Relaxed structures: Lu2ScIn9

Biaxial strain was applied to Lu2ScIn9 in the (11-20) plane. Positive strain is tensile. Indices refer to the conventional cell of the ordered crystal (P-3m1). On the cubic axes of the simpler crystal in which Sc and Lu aren't told apart, (11-20) is of the type {110}. The atoms and the rest of the lattice relaxed, so that the only stress is the imposed one.

Lu2ScIn9 (P-3m1), -0.8% biaxial strain in the (11-20) plane, relaxed in PBE (VASP):
{"group": "C2/m", "cell": {"a": 11.123, "b": 6.516, "c": 7.936, "beta": 90.0}, "sites": [["In", "2b", 0, 0.5, 0], ["In", "4e", 0.25, 0.25, 0], ["In", "4i", 0.1655, 0, 0.3298], ["In", "8j", 0.0828, 0.2481, 0.67], ["Lu", "4i", 0.1666, 0.5, 0.337], ["Sc", "2a", 0, 0, 0]]}

Lu2ScIn9 (P-3m1), -1.6% biaxial strain in the (11-20) plane, relaxed in PBE (VASP):
{"group": "C2/m", "cell": {"a": 11.033, "b": 6.568, "c": 7.872, "beta": 90.0}, "sites": [["In", "2b", 0, 0.5, 0], ["In", "4e", 0.25, 0.25, 0], ["In", "4i", 0.1655, 0, 0.3297], ["In", "8j", 0.0829, 0.248, 0.6699], ["Lu", "4i", 0.1665, 0.5, 0.3368], ["Sc", "2a", 0, 0, 0]]}

Lu2ScIn9 (P-3m1), -2.4% biaxial strain in the (11-20) plane, relaxed in PBE (VASP):
{"group": "C2/m", "cell": {"a": 10.944, "b": 6.636, "c": 7.808, "beta": 90.0}, "sites": [["In", "2b", 0, 0.5, 0], ["In", "4e", 0.25, 0.25, 0], ["In", "4i", 0.1655, 0, 0.3295], ["In", "8j", 0.0829, 0.2478, 0.6698], ["Lu", "4i", 0.1664, 0.5, 0.3367], ["Sc", "2a", 0, 0, 0]]}

Lu2ScIn9 (P-3m1), -2.4% biaxial strain in the (11-20) plane, other dimensions held, relaxed in PBE (VASP):
{"group": "C2/m", "cell": {"a": 10.944, "b": 6.474, "c": 7.808, "beta": 90.0}, "sites": [["In", "2b", 0, 0.5, 0], ["In", "4e", 0.25, 0.25, 0], ["In", "4i", 0.1656, 0, 0.3299], ["In", "8j", 0.0829, 0.2481, 0.6698], ["Lu", "4i", 0.1665, 0.5, 0.3367], ["Sc", "2a", 0, 0, 0]]}
